MnCoPd3Ni3 (P4mm)

The starting structure is that of Ni3Fe (Pm-3m), with Fe replaced by equal parts of Mn and Co and half of the Ni replaced by Pd in one ordered arrangement.

How was it computed?
PBE: plane-wave DFT (VASP), gave the structure
PET-OMat-S: machine-learned potential, relaxed for itself

Computing times, on virtual CPUs of a shared server
Method | k-points | One run
PBE (VASP) | 11×11×5 | 2.8 min on 8 CPUs
PET-OMat-S | n/a | under 1 s on 1 CPU
One run is the wall time to compute the 8-atom cell from scratch, at fixed geometry with those k-points, plus any analysis of its bands, orbitals and charges, which differs between methods.

The density of states is a broadened average over interpolated bands, and can be 20% or more from the value at the Fermi level itself. The formation energy's elemental references include antiferromagnetic fcc Mn. The spins were started parallel, and another order may lie lower. The k-mesh alone can make changes of about 3% in the density of states, so its trend here is hardly resolved.

Where are the atoms?
The crystal is tetragonal (P4mm). Its primitive cell in POSCAR format:
MnCoPd3Ni3
1.0
0 3.7551 0
0 0 3.7551
7.3822 0 0
Mn Co Ni Pd
1 1 3 3
Direct
0 0 0.5154
0 0 0.981
0.5 0.5 0.5163
0.5 0 0.7457
0 0.5 0.7457
0.5 0.5 0.9825
0.5 0 0.2567
0 0.5 0.2567

What does the calculation predict?
Formation energy (eV/atom): PBE gives −0.032, PET-OMat-S gives −0.040
Spin moment per atom (μB): PBE gives 1.05
Volume per atom (Å³): PBE gives 13.01, PET-OMat-S gives 12.94
Bulk modulus (GPa): PET-OMat-S gives 153
Density of states at E_F (states/eV per atom): PBE gives 1.09

It has no band gap in PBE, and the states at the Fermi level are mainly Ni d, Co d and Pd d.

What is known of its stability?
At 0 K, PET-OMat-S finds no imaginary vibration in a supercell of 32 atoms.